CdAlH5 (Immm)

CdAlH5 was derived from CuAlF5 (Immm) by replacing Cu by Cd, then replacing F by H.

VASP relaxed the cell in HSE06, with PBE PAW potentials (H, Al, Cd), a 520 eV cutoff, Gaussian smearing of 0.1 eV, 25% exact exchange screened at 0.2 1/Å, and energies, forces and stresses corrected to twice the k-points along each axis by r2SCAN's change. That geometry also served for RPA@r2SCAN (VASP). A copy was also relaxed with r2SCAN (VASP).

Computing times, on virtual CPUs of a shared Intel Xeon server
Method | k-points | One run
HSE06 (VASP) | 5×5×5 | 7.2 min on 16 CPUs
r2SCAN (VASP) | 11×11×11 | 3.6 min on 4 CPUs
SCAN (VASP) | 11×11×11 | 9.4 min on 2 CPUs
TM (VASP) | 11×11×11 | 3.8 min on 8 CPUs
HSE12 (VASP) | 5×5×5 | 7.2 min on 12 CPUs
RPA@r2SCAN (VASP) | n/a | 60 min on 16 CPUs
One run is the wall time to compute the 7-atom cell from scratch, at fixed geometry with those k-points, plus any analysis of its bands, orbitals and charges, which differs between methods. Semilocal runs correct the energies, forces and stresses of HSE06 (VASP) and HSE12 (VASP) for a coarse k-mesh, and a single run's time leaves them out. The RPA's time for a cell covers about twenty starts of its program, on the primitive cell and several k-meshes, which count as one run.

A machine-learned potential finds that this structure, once disturbed, distorts and gains at least 10 meV per atom. The RPA's numerical error is about 5 meV per atom in a crystal with a clear gap and 15 in one without, or at times three times that, so it doesn't resolve smaller differences. The HSE06 k-mesh is coarse, which can put its gap about 0.05 eV off.

The crystal is orthorhombic (Immm). Its primitive cell in extended XYZ format, in Å:
7
Lattice="-1.7032 3.0645 3.5721 1.7032 -3.0645 3.5721 1.7032 3.0645 -3.5721" pbc="T T T"
H 0 3.065 0
H 0 1.739 3.572
H 1.703 1.325 0
H 0 0 1.845
H 0 0 5.299
Al 0 0 3.572
Cd 0 0 0

At 0 K, PBEsol in the program GPAW finds a vibration that is very soft or unstable. In HSE06 it is unstable against its elements.

Band gap (eV): HSE06 gives 0.67, r2SCAN gives 0.24
Formation energy (eV/atom): HSE06 gives 0.138, r2SCAN gives 0.103, RPA@r2SCAN gives 0.141
Volume per atom (Å³): HSE06 gives 10.65, r2SCAN gives 10.52

In HSE06 the valence edge is mainly H s and Cd d. The hybrid HSE12 in the program VASP disagrees on the band gap, giving 1.00 eV.